Relaxed structures: ZrSi2

One point defect at a time was put into ZrSi2: Si vacancy (next to 2 Si and 6 Zr); Si vacancy (next to 4 Si and 4 Zr); Zr vacancy. The perfect cell has 30 atoms. Its lattice was held, and the atoms relaxed.

A neutral Si vacancy (next to 4 Si and 4 Zr) in ZrSi2 (Cmcm), 30-atom cell, relaxed in r2SCAN (VASP):
29
Lattice="-3.6879 0 -7.3308 7.3758 0 -3.6654 1.8439 -7.4357 3.6654" pbc="T T T"
Zr 3.69 -1.573 -8.203
Zr 1.833 -5.869 -6.402
Zr 5.532 -5.879 -6.414
Si 0.017 -3.712 -6.449
Si 3.724 -3.729 -6.397
Si -1.873 -0.816 -6.405
Si 1.844 -0.756 -6.411
Si 5.532 -0.74 -6.414
Si -0.009 -6.697 -4.569
Si 3.697 -6.697 -4.595
Si -1.834 -3.72 -4.592
Si 1.844 -3.715 -4.582
Si 5.522 -3.72 -4.572
Zr 0.005 -1.558 -4.574
Zr 3.682 -1.558 -4.59
Zr 1.854 -5.869 -2.762
Si -0.037 -3.729 -2.767
Si 1.844 -0.756 -2.753
Si 5.561 -0.816 -2.759
Zr 5.491 -5.854 -2.744
Si 3.671 -3.712 -2.714
Zr -0.002 -1.573 -0.961
Si 3.688 -6.653 -0.916
Si -0.005 -6.641 -0.915
Si 7.381 -6.641 -0.918
Si 1.84 -3.712 -0.918
Si 5.535 -3.712 -0.914
Zr 3.688 -1.556 -0.916
Zr 1.884 -5.854 0.911

A neutral Si vacancy (next to 4 Si and 4 Zr) in ZrSi2 (Cmcm), 30-atom cell, relaxed in PBEsol (Quantum ESPRESSO):
29
Lattice="-3.673 0 -7.31 7.346 0 -3.655 1.8365 -7.2823 3.655" pbc="T T T"
Zr 3.675 -1.521 -8.189
Zr 1.829 -5.766 -6.385
Zr 5.51 -5.774 -6.396
Si 0.015 -3.634 -6.43
Si 3.709 -3.648 -6.381
Si -1.863 -0.835 -6.389
Si 1.837 -0.773 -6.393
Si 5.509 -0.766 -6.396
Si -0.009 -6.522 -4.556
Si 3.682 -6.522 -4.581
Si -1.838 -3.644 -4.592
Si 1.837 -3.641 -4.569
Zr 0.005 -1.508 -4.565
Zr 3.668 -1.508 -4.573
Si 5.511 -3.644 -4.545
Zr 1.844 -5.766 -2.752
Si -0.036 -3.648 -2.757
Zr 5.478 -5.752 -2.736
Si 3.658 -3.634 -2.707
Si 1.836 -0.773 -2.745
Si 5.536 -0.835 -2.749
Si -0.004 -6.471 -0.913
Si 3.673 -6.477 -0.914
Si 7.35 -6.471 -0.914
Si 1.819 -3.639 -0.905
Si 5.527 -3.639 -0.922
Zr -0.002 -1.521 -0.948
Zr 3.673 -1.506 -0.914
Zr 1.868 -5.752 0.909
